Computed properties of InAl6N5As2 (Imm2)

InAl6N5As2 was built from InAl6P5As2 (Imm2; itself made from AlP by substitution) by replacing P by N.

Structure relaxed by PBEsol in the program VASP. Relaxed separately: the machine-learned potential PET-MAD-S 1.6.

Computing times, on virtual CPUs of a shared server
Method | k-points | One run
PBEsol (VASP) | 8×8×8 | 3.9 min on 4 CPUs
PET-MAD-S 1.6 | n/a | 1.3 s on 1 CPU
One run is the wall time to compute the 14-atom cell from scratch, at fixed geometry with those k-points, plus any analysis of its bands, orbitals and charges, which differs between methods.

An atom moved by 0.8 Å as the cell relaxed, so its bonds may not be those that it was built with. The density of states is a broadened average over interpolated bands, and can be 20% or more from the value at the Fermi level itself.

data_InAl6N5As2
_symmetry_space_group_name_H-M 'Imm2'
_symmetry_Int_Tables_number 44
_cell_length_a 3.287
_cell_length_b 3.433
_cell_length_c 34.276
_cell_angle_alpha 90
_cell_angle_beta 90
_cell_angle_gamma 90
loop_
_atom_site_label
_atom_site_fract_x
_atom_site_fract_y
_atom_site_fract_z
Al1 0 0 0.999
Al2 0 0 0.5557
Al3 0 0 0.1126
Al4 0 0 0.2863
Al5 0 0 0.8861
Al6 0 0 0.4428
N1 0 0.5 0.0262
N2 0.5 0 0.0831
N3 0.5 0 0.2584
N4 0.5 0 0.4135
N5 0 0.5 0.4699
As1 0 0.5 0.161
As2 0 0.5 0.3352
In1 0 0 0.7201

Formation energy (eV/atom): PBEsol gives −0.801, PET-MAD-S 1.6 gives −0.930
Volume per atom (Å³): PBEsol gives 13.82, PET-MAD-S 1.6 gives 13.84
Density of states within 0.4 eV of E_F (states/eV per atom): PBEsol gives 0.18

It has no band gap in PBEsol.

At 0 K, PET-MAD-S 1.6 finds it unstable against strain.